Relaxed structures: GeSc2SeTe3

A uniaxial stress strained GeSc2SeTe3 along [010]. Positive strain is tensile. Indices refer to the conventional cell of the ordered crystal (Imm2). On the tetragonal axes of the simpler crystal in which Se and Te aren't told apart, [010] is of the type <100>. The atoms and the rest of the lattice relaxed, so that the only stress is the imposed one.

GeSc2SeTe3 (Imm2), -1.6% uniaxial strain along [010], relaxed in r2SCAN (VASP) (doubtful):
{"group": "Imm2", "cell": {"a": 5.725, "b": 5.799, "c": 11.661}, "sites": [["Ge", "2a", 0, 0, 0.0009], ["Sc", "2a", 0, 0, 0.5011], ["Sc", "2b", 0, 0.5, 0.7409], ["Se", "2b", 0, 0.5, 0.5103], ["Te", "2a", 0, 0, 0.2542], ["Te", "2a", 0, 0, 0.7471], ["Te", "2b", 0, 0.5, 0.9955]]}

GeSc2SeTe3 (Imm2), -1.6% uniaxial strain along [010], relaxed in PBEsol (GPAW):
{"group": "Imm2", "cell": {"a": 5.631, "b": 5.711, "c": 11.473}, "sites": [["Ge", "2a", 0, 0, 0], ["Sc", "2a", 0, 0, 0.5006], ["Sc", "2b", 0, 0.5, 0.7413], ["Se", "2b", 0, 0.5, 0.5078], ["Te", "2a", 0, 0, 0.2534], ["Te", "2a", 0, 0, 0.7481], ["Te", "2b", 0, 0.5, 0.9987]]}

GeSc2SeTe3 (Imm2), -1.6% uniaxial strain along [010], relaxed in PBE (CP2K):
{"group": "Imm2", "cell": {"a": 5.735, "b": 5.819, "c": 11.693}, "sites": [["Ge", "2a", 0, 0, 0.0017], ["Sc", "2a", 0, 0, 0.5016], ["Sc", "2b", 0, 0.5, 0.7401], ["Se", "2b", 0, 0.5, 0.5095], ["Te", "2a", 0, 0, 0.2549], ["Te", "2a", 0, 0, 0.7465], ["Te", "2b", 0, 0.5, 0.9956]]}

GeSc2SeTe3 (Imm2), -0.8% uniaxial strain along [010], relaxed in r2SCAN (VASP) (doubtful):
{"group": "Imm2", "cell": {"a": 5.772, "b": 5.792, "c": 11.652}, "sites": [["Ge", "2a", 0, 0, 0.0026], ["Sc", "2a", 0, 0, 0.501], ["Sc", "2b", 0, 0.5, 0.7405], ["Se", "2b", 0, 0.5, 0.51], ["Te", "2a", 0, 0, 0.254], ["Te", "2a", 0, 0, 0.7468], ["Te", "2b", 0, 0.5, 0.995]]}

GeSc2SeTe3 (Imm2), -0.8% uniaxial strain along [010], relaxed in PBEsol (GPAW):
{"group": "Imm2", "cell": {"a": 5.677, "b": 5.706, "c": 11.464}, "sites": [["Ge", "2a", 0, 0, 0.0007], ["Sc", "2a", 0, 0, 0.5005], ["Sc", "2b", 0, 0.5, 0.7411], ["Se", "2b", 0, 0.5, 0.5077], ["Te", "2a", 0, 0, 0.2534], ["Te", "2a", 0, 0, 0.748], ["Te", "2b", 0, 0.5, 0.9984]]}

GeSc2SeTe3 (Imm2), -0.8% uniaxial strain along [010], relaxed in PBE (CP2K):
{"group": "Imm2", "cell": {"a": 5.782, "b": 5.812, "c": 11.684}, "sites": [["Ge", "2a", 0, 0, 0.0032], ["Sc", "2a", 0, 0, 0.5015], ["Sc", "2b", 0, 0.5, 0.7398], ["Se", "2b", 0, 0.5, 0.5093], ["Te", "2a", 0, 0, 0.2548], ["Te", "2a", 0, 0, 0.7463], ["Te", "2b", 0, 0.5, 0.9951]]}

GeSc2SeTe3 (Imm2), +0.8% uniaxial strain along [010], relaxed in r2SCAN (VASP) (doubtful):
{"group": "Imm2", "cell": {"a": 5.772, "b": 5.865, "c": 11.695}, "sites": [["Ge", "2a", 0, 0, 0.988], ["Sc", "2a", 0, 0, 0.4984], ["Sc", "2b", 0, 0.5, 0.7614], ["Se", "2b", 0, 0.5, 0.9906], ["Te", "2a", 0, 0, 0.2563], ["Te", "2a", 0, 0, 0.7469], ["Te", "2b", 0, 0.5, 0.5084]]}

GeSc2SeTe3 (Imm2), +0.8% uniaxial strain along [010], relaxed in PBEsol (GPAW):
{"group": "Imm2", "cell": {"a": 5.696, "b": 5.768, "c": 11.449}, "sites": [["Ge", "2a", 0, 0, 0.9979], ["Sc", "2a", 0, 0, 0.4997], ["Sc", "2b", 0, 0.5, 0.7593], ["Se", "2b", 0, 0.5, 0.9924], ["Te", "2a", 0, 0, 0.2521], ["Te", "2a", 0, 0, 0.7465], ["Te", "2b", 0, 0.5, 0.5021]]}

GeSc2SeTe3 (Imm2), +0.8% uniaxial strain along [010], relaxed in PBE (CP2K):
{"group": "Imm2", "cell": {"a": 5.798, "b": 5.875, "c": 11.68}, "sites": [["Ge", "2a", 0, 0, 0.9935], ["Sc", "2a", 0, 0, 0.4987], ["Sc", "2b", 0, 0.5, 0.7609], ["Se", "2b", 0, 0.5, 0.991], ["Te", "2a", 0, 0, 0.2545], ["Te", "2a", 0, 0, 0.7454], ["Te", "2b", 0, 0.5, 0.5062]]}

GeSc2SeTe3 (Imm2), +1.6% uniaxial strain along [010], relaxed in r2SCAN (VASP) (doubtful):
{"group": "Imm2", "cell": {"a": 5.763, "b": 5.911, "c": 11.703}, "sites": [["Ge", "2a", 0, 0, 0.9859], ["Sc", "2a", 0, 0, 0.4986], ["Sc", "2b", 0, 0.5, 0.7618], ["Se", "2b", 0, 0.5, 0.9906], ["Te", "2a", 0, 0, 0.257], ["Te", "2a", 0, 0, 0.7469], ["Te", "2b", 0, 0.5, 0.5092]]}

GeSc2SeTe3 (Imm2), +1.6% uniaxial strain along [010], relaxed in PBEsol (GPAW):
{"group": "Imm2", "cell": {"a": 5.691, "b": 5.814, "c": 11.441}, "sites": [["Ge", "2a", 0, 0, 0.9972], ["Sc", "2a", 0, 0, 0.4999], ["Sc", "2b", 0, 0.5, 0.7594], ["Se", "2b", 0, 0.5, 0.9925], ["Te", "2a", 0, 0, 0.2521], ["Te", "2a", 0, 0, 0.7465], ["Te", "2b", 0, 0.5, 0.5024]]}

GeSc2SeTe3 (Imm2), +1.6% uniaxial strain along [010], relaxed in PBE (CP2K):
{"group": "Imm2", "cell": {"a": 5.793, "b": 5.922, "c": 11.668}, "sites": [["Ge", "2a", 0, 0, 0.9931], ["Sc", "2a", 0, 0, 0.499], ["Sc", "2b", 0, 0.5, 0.7609], ["Se", "2b", 0, 0.5, 0.991], ["Te", "2a", 0, 0, 0.2545], ["Te", "2a", 0, 0, 0.7454], ["Te", "2b", 0, 0.5, 0.5062]]}

GeSc2SeTe3 (Imm2), +1.6% uniaxial strain along [010], other dimensions held, relaxed in r2SCAN (VASP) (doubtful):
{"group": "Imm2", "cell": {"a": 5.785, "b": 5.911, "c": 11.655}, "sites": [["Ge", "2a", 0, 0, 0.9897], ["Sc", "2a", 0, 0, 0.4989], ["Sc", "2b", 0, 0.5, 0.761], ["Se", "2b", 0, 0.5, 0.9905], ["Te", "2a", 0, 0, 0.2556], ["Te", "2a", 0, 0, 0.7467], ["Te", "2b", 0, 0.5, 0.5076]]}

GeSc2SeTe3 (Imm2), +1.6% uniaxial strain along [010], other dimensions held, relaxed in PBEsol (GPAW):
{"group": "Imm2", "cell": {"a": 5.701, "b": 5.814, "c": 11.456}, "sites": [["Ge", "2a", 0, 0, 0.9971], ["Sc", "2a", 0, 0, 0.4998], ["Sc", "2b", 0, 0.5, 0.7595], ["Se", "2b", 0, 0.5, 0.9922], ["Te", "2a", 0, 0, 0.2522], ["Te", "2a", 0, 0, 0.7464], ["Te", "2b", 0, 0.5, 0.5027]]}

GeSc2SeTe3 (Imm2), +1.6% uniaxial strain along [010], other dimensions held, relaxed in PBE (CP2K):
{"group": "Imm2", "cell": {"a": 5.805, "b": 5.922, "c": 11.681}, "sites": [["Ge", "2a", 0, 0, 0.9923], ["Sc", "2a", 0, 0, 0.4986], ["Sc", "2b", 0, 0.5, 0.7612], ["Se", "2b", 0, 0.5, 0.9909], ["Te", "2a", 0, 0, 0.2548], ["Te", "2a", 0, 0, 0.7454], ["Te", "2b", 0, 0.5, 0.5068]]}
